Relaxed structures from a DFT study of Ga on Y's site in YOF (R-3m)

They can include metastable forms and reference structures, such as a clean host or a free molecule. Learned potentials proposed many of the starting structures, and made any amorphous part.

A periodic cell (F22GaO22Y21), relaxed in DD-RSH-CAM:
66
Lattice="7.5924 -6.5752 0 -7.5924 -2.1917 6.2998 -1.8981 -7.6711 -6.2998" pbc="T T T"
F 0.039 -8.822 -5.638
Y 3.776 -13.151 -4.641
Y -1.889 -9.884 -4.631
Y 1.902 -9.863 -4.541
O -1.901 -7.652 -4.266
O 3.786 -11.055 -3.971
O 1.86 -7.636 -3.984
O 1.963 -14.189 -3.948
O -0.032 -10.927 -3.938
Ga -1.893 -7.675 -2.354
O 0.03 -13.144 -2.254
O -5.722 -9.864 -2.342
O 1.938 -9.868 -2.331
O 5.683 -9.848 -2.328
O -1.888 -9.533 -2.305
O -0.272 -6.761 -2.287
O -3.508 -6.749 -2.278
Y 5.68 -7.665 -1.755
Y 3.859 -10.996 -1.723
Y -3.812 -10.906 -1.739
Y 0.033 -10.896 -1.711
Y -5.624 -7.699 -1.714
Y 1.866 -7.714 -1.724
Y -0.062 -4.431 -1.708
F 2.018 -12.071 -0.787
F -1.914 -11.894 -0.824
F 1.795 -5.541 -0.817
F -5.663 -12.025 -0.715
F -7.561 -8.787 -0.678
F 3.764 -8.822 -0.705
F -0.038 -2.206 -0.687
F -1.896 -5.211 -0.554
F -4.031 -8.935 -0.545
F 0.262 -8.922 -0.525
F -1.875 -14.124 0.608
F 0.004 -11.136 0.706
F 5.623 -7.697 0.652
F -5.747 -7.592 0.705
F 0.096 -4.364 0.724
F 3.708 -4.373 0.669
F -3.788 -11.062 0.794
F -1.904 -7.651 0.846
F 1.996 -7.578 0.753
F -3.845 -4.362 0.791
Y -7.565 -8.756 1.664
Y -3.769 -8.753 1.744
Y 3.784 -8.764 1.742
Y -0.029 -8.726 1.743
Y -1.907 -5.498 1.748
Y -1.895 -12.069 1.76
Y -5.715 -5.481 1.791
Y 1.912 -5.461 1.813
O -1.882 -9.879 2.295
O 1.853 -9.847 2.298
O -3.827 -6.574 2.327
O 0.026 -6.545 2.32
O -1.844 -3.262 2.323
O -7.601 -6.659 2.375
O -3.796 -8.784 4.022
O -0.022 -8.738 4.034
O -5.724 -5.466 4.025
O -1.911 -5.475 4.012
Y -3.818 -6.57 4.548
Y -0.001 -6.539 4.549
Y -5.717 -3.282 4.541
F -1.92 -7.646 5.643

A periodic cell (F22GaO22Y21, charge -1, net moment 1 μB), relaxed in DD-RSH-CAM:
66
Lattice="7.5924 -6.5752 0 -7.5924 -2.1917 6.2998 -1.8981 -7.6711 -6.2998" pbc="T T T"
F 0.009 -8.788 -5.628
Y 3.783 -13.152 -4.586
Y -1.889 -9.894 -4.586
Y 1.919 -9.86 -4.564
O -1.892 -7.669 -4.096
O 3.801 -10.999 -4.005
O 0.022 -10.944 -3.986
O 1.903 -7.666 -4.015
O 0.028 -13.138 -2.276
O 1.937 -9.868 -2.339
O 5.683 -9.856 -2.329
O -1.89 -9.798 -2.349
O -3.728 -6.62 -2.333
O -0.049 -6.627 -2.338
Ga -1.89 -7.681 -2.156
Y -3.79 -10.917 -1.753
Y 5.682 -7.675 -1.752
Y 3.829 -10.997 -1.74
Y 0.015 -10.912 -1.737
Y -5.642 -7.68 -1.735
Y 1.87 -7.691 -1.743
Y -0.042 -4.426 -1.728
F -5.687 -12.04 -0.709
F -1.904 -12.004 -0.747
F 1.945 -12.048 -0.722
F -7.574 -8.778 -0.698
F 3.788 -8.789 -0.698
F 1.865 -5.496 -0.729
F -0.029 -2.194 -0.696
F -4.028 -8.91 -0.573
F 0.242 -8.907 -0.567
F -1.898 -5.218 -0.567
F -1.879 -14.212 0.653
F -0.017 -11.055 0.711
F -3.774 -11.035 0.732
F 5.669 -7.677 0.675
F -5.744 -7.606 0.715
F 1.956 -7.611 0.728
F 0.075 -4.365 0.728
F 3.772 -4.381 0.675
F -3.862 -4.367 0.751
F -1.905 -7.654 0.957
Y -1.899 -12.065 1.742
Y -7.562 -8.756 1.717
Y -3.775 -8.751 1.73
Y 3.779 -8.77 1.73
Y -0.029 -8.738 1.729
Y -1.911 -5.495 1.737
Y -5.724 -5.469 1.764
Y 1.915 -5.47 1.772
O -1.896 -9.89 2.303
O 1.856 -9.849 2.302
O -7.609 -6.599 2.334
O -3.844 -6.556 2.325
O 3.819 -6.561 2.312
O 0.036 -6.543 2.32
O -1.894 -3.282 2.291
O -3.799 -8.77 4.006
O -0.02 -8.747 4.013
O -5.725 -5.467 4.019
O -1.906 -5.476 4.003
O -3.819 -2.201 3.955
Y -5.713 -3.278 4.546
Y -3.816 -6.568 4.551
Y 0.007 -6.549 4.553
F -1.909 -7.657 5.616

A periodic cell (F22GaO22Y21, charge -2), relaxed in DD-RSH-CAM:
66
Lattice="7.5924 -6.5752 0 -7.5924 -2.1917 6.2998 -1.8981 -7.6711 -6.2998" pbc="T T T"
F 0.032 -8.783 -5.635
Y 1.939 -9.864 -4.57
Y 3.798 -13.15 -4.536
Y -1.887 -9.875 -4.545
O -1.886 -7.677 -4.099
O 0.068 -10.947 -4.017
O 3.836 -10.946 -4.023
O 1.931 -7.696 -4.037
O -1.897 -10.085 -2.377
O -3.992 -6.461 -2.362
O 0.216 -6.451 -2.366
O 0.012 -13.141 -2.287
O 1.938 -9.863 -2.335
O 5.689 -9.826 -2.315
Ga -1.896 -7.687 -1.857
Y -3.799 -10.948 -1.758
Y 1.903 -7.67 -1.751
Y 3.803 -10.957 -1.747
Y 0.018 -10.942 -1.747
Y -5.688 -7.668 -1.745
Y 5.686 -7.663 -1.745
Y -0.015 -4.377 -1.733
F -5.69 -12.062 -0.705
F -1.894 -12.094 -0.672
F -7.595 -8.769 -0.701
F 3.793 -8.754 -0.687
F -0.017 -2.163 -0.69
F 1.852 -12.023 -0.637
F -4.047 -8.892 -0.59
F 0.239 -8.894 -0.596
F 1.953 -5.432 -0.638
F -1.896 -5.188 -0.568
F -1.884 -14.241 0.68
F -3.763 -11.005 0.686
F -0.048 -10.976 0.726
F 5.662 -7.668 0.676
F -5.747 -7.617 0.734
F 1.92 -7.62 0.711
F -3.885 -4.363 0.721
F 0.068 -4.352 0.732
F 3.842 -4.376 0.696
F -1.912 -7.641 1
Y -1.9 -12.041 1.737
Y 3.769 -8.767 1.729
Y -3.795 -8.746 1.73
Y -0.029 -8.736 1.727
Y -1.911 -5.473 1.736
Y -7.576 -8.754 1.766
Y -5.737 -5.456 1.754
Y 1.923 -5.462 1.756
O -1.912 -9.866 2.31
O 1.852 -9.844 2.302
O 3.786 -6.6 2.285
O -7.626 -6.54 2.302
O -3.85 -6.536 2.322
O 0.034 -6.533 2.317
O -1.942 -3.281 2.263
O -3.793 -8.747 4.004
O -0.017 -8.744 4.005
O -5.716 -5.45 4.021
O -1.904 -5.48 4
O -3.832 -2.21 3.963
Y -3.813 -6.561 4.555
Y 0.004 -6.551 4.561
Y -5.712 -3.266 4.556
F -1.9 -7.656 5.593

A periodic cell (F22GaO22Y21, charge +1, net moment 1 μB), relaxed in DD-RSH-CAM:
66
Lattice="7.5924 -6.5752 0 -7.5924 -2.1917 6.2998 -1.8981 -7.6711 -6.2998" pbc="T T T"
F -0.031 -8.78 -5.583
Y 3.756 -13.134 -4.83
Y -1.902 -9.894 -4.629
Y 1.896 -9.857 -4.54
O -1.994 -7.606 -4.133
O 1.865 -7.628 -4.003
O 2.055 -14.143 -3.882
O 3.79 -11.147 -3.909
O -0.014 -10.935 -3.95
O 0.006 -13.162 -2.265
O 1.939 -9.836 -2.332
O 5.684 -9.816 -2.349
O -1.822 -9.608 -2.277
Ga -1.709 -7.784 -2.275
O -0.188 -6.77 -2.26
O -3.356 -6.842 -1.98
Y 5.692 -7.655 -1.798
Y -3.839 -10.934 -1.73
Y 0.042 -10.919 -1.712
Y 3.843 -10.869 -1.688
Y -5.742 -7.747 -1.67
Y 1.892 -7.683 -1.732
Y -0.059 -4.404 -1.702
F 2.092 -12.127 -0.904
F -1.939 -11.922 -0.828
F 1.805 -5.517 -0.817
F -5.704 -12.013 -0.696
F -7.569 -8.793 -0.678
F 3.772 -8.788 -0.712
F -0.029 -2.203 -0.696
F -1.91 -5.162 -0.557
F -4.078 -8.966 -0.539
F 0.253 -8.904 -0.529
F -1.898 -14.16 0.586
F 0.035 -11.21 0.637
F 5.644 -7.672 0.617
F 3.725 -4.386 0.636
F -5.792 -7.57 0.694
F 0.096 -4.346 0.727
F -3.792 -11.12 0.808
F -1.916 -7.634 0.787
F 2.042 -7.546 0.778
F -3.873 -4.33 0.771
Y -1.891 -12.083 1.746
Y -3.768 -8.756 1.723
Y -7.57 -8.75 1.677
Y -0.025 -8.701 1.723
Y -1.92 -5.489 1.727
Y 3.786 -8.758 1.754
Y -5.726 -5.472 1.784
Y 1.918 -5.45 1.804
O -1.865 -9.874 2.248
O 1.832 -9.841 2.288
O -3.838 -6.57 2.296
O 0.011 -6.524 2.296
O -1.852 -3.246 2.33
O -7.622 -6.666 2.389
O -3.856 -2.209 3.948
O -3.789 -8.774 3.991
O -0.03 -8.718 4.016
O -5.741 -5.461 4.001
O -1.946 -5.463 3.992
Y -3.848 -6.56 4.513
Y -0.026 -6.518 4.519
Y -5.743 -3.285 4.53
F -1.935 -7.631 5.566

A periodic cell (F22GaO22Y21, charge +1, net moment 1 μB), relaxed in HSE06:
66
Lattice="7.5924 -6.5752 0 -7.5924 -2.1917 6.2998 -1.8981 -7.6711 -6.2998" pbc="T T T"
F -0.04 -8.775 -5.577
Y 3.747 -13.127 -4.805
Y -1.906 -9.895 -4.617
Y 1.889 -9.851 -4.539
O -2.006 -7.597 -4.105
O 1.863 -7.626 -4.001
O 2.042 -14.143 -3.887
O 3.784 -11.133 -3.911
O -0.021 -10.932 -3.942
O 0.012 -13.161 -2.264
O 1.939 -9.842 -2.333
O 5.687 -9.822 -2.349
O -1.841 -9.615 -2.261
Ga -1.723 -7.776 -2.219
O -0.186 -6.756 -2.245
O -3.389 -6.829 -2.031
Y 5.692 -7.658 -1.793
Y -3.832 -10.934 -1.731
Y 0.047 -10.923 -1.706
Y 3.847 -10.886 -1.697
Y -5.728 -7.747 -1.679
Y 1.903 -7.685 -1.731
Y -0.054 -4.407 -1.702
F 2.075 -12.117 -0.87
F -1.929 -11.929 -0.824
F 1.815 -5.516 -0.809
F -5.71 -12.005 -0.695
F -7.576 -8.795 -0.677
F 3.78 -8.793 -0.71
F -0.036 -2.201 -0.693
F -4.042 -8.948 -0.556
F -1.908 -5.21 -0.578
F 0.255 -8.9 -0.539
F -1.897 -14.16 0.596
F 0.025 -11.19 0.648
F 5.641 -7.674 0.625
F 3.717 -4.374 0.639
F -5.779 -7.577 0.694
F -1.913 -7.638 0.729
F 0.094 -4.352 0.726
F -3.791 -11.115 0.8
F 2.041 -7.547 0.765
F -3.867 -4.344 0.762
Y -1.89 -12.079 1.746
Y -3.765 -8.756 1.718
Y 3.787 -8.76 1.747
Y -7.57 -8.746 1.684
Y -0.024 -8.707 1.717
Y -1.92 -5.491 1.722
Y -5.723 -5.471 1.777
Y 1.913 -5.452 1.803
O -1.865 -9.873 2.246
O 1.838 -9.839 2.279
O -3.831 -6.574 2.291
O 0.007 -6.533 2.291
O -1.854 -3.251 2.325
O -7.616 -6.662 2.386
O -3.85 -2.206 3.946
O -3.787 -8.773 3.988
O -0.03 -8.721 4.01
O -5.738 -5.46 4.003
O -1.94 -5.464 3.99
Y -3.843 -6.558 4.516
Y -0.021 -6.523 4.522
Y -5.742 -3.281 4.528
F -1.933 -7.633 5.567

A periodic cell (F22GaO22Y21, charge +2), relaxed in r2SCAN:
66
Lattice="7.5924 -6.5752 0 -7.5924 -2.1917 6.2998 -1.8981 -7.6711 -6.2998" pbc="T T T"
F -0.152 -8.7 -5.482
Y 3.666 -13.079 -4.736
Y -1.927 -9.894 -4.546
Y 1.867 -9.826 -4.536
O -0.025 -10.96 -3.968
O -2.055 -7.572 -3.986
O 1.871 -7.606 -3.999
O 1.94 -14.163 -3.895
O 3.757 -11.027 -3.926
O -2.825 -7.139 -2.782
O 5.71 -9.763 -2.354
O -0.058 -13.179 -2.262
O 1.901 -9.818 -2.276
O -1.803 -9.677 -2.208
O -0.134 -6.756 -2.186
Y 5.7 -7.622 -1.765
Y 0.046 -10.986 -1.726
Y -3.835 -10.915 -1.685
Y 3.857 -10.767 -1.698
Y -5.848 -7.811 -1.669
Y 1.936 -7.649 -1.71
Y -0.067 -4.394 -1.679
Ga -1.492 -7.922 -1.577
F 2.327 -12.294 -1.103
F -1.933 -11.963 -0.729
F -4.01 -8.795 -0.652
F 3.813 -8.723 -0.673
F 1.826 -5.491 -0.713
F -1.988 -5.271 -0.654
F -0.026 -2.211 -0.654
F -5.769 -11.986 -0.619
F 0.14 -8.873 -0.563
F -7.625 -8.813 -0.635
F -1.903 -7.658 0.295
F 0.138 -11.204 0.59
F -1.914 -14.201 0.661
F -3.812 -11.017 0.744
F -5.81 -7.564 0.697
F 1.965 -7.616 0.743
F 5.676 -7.642 0.679
F 0.001 -4.362 0.731
F 3.711 -4.363 0.654
F -3.903 -4.326 0.721
Y -1.891 -12.049 1.717
Y -3.809 -8.767 1.686
Y -1.935 -5.423 1.714
Y 3.776 -8.752 1.765
Y -7.594 -8.721 1.766
Y 0.03 -8.741 1.754
Y -5.696 -5.488 1.802
Y 1.855 -5.474 1.761
O -1.865 -9.803 2.192
O -3.765 -6.594 2.247
O 1.841 -9.863 2.319
O -0.084 -6.569 2.265
O -1.883 -3.243 2.346
O -7.628 -6.628 2.404
O -3.79 -8.749 3.985
O -0.021 -8.727 4.035
O -5.718 -5.498 4.017
O -1.959 -5.425 4.02
O -3.864 -2.246 3.978
Y -3.826 -6.554 4.544
Y -0.07 -6.532 4.56
Y -5.753 -3.313 4.584
F -1.943 -7.626 5.589
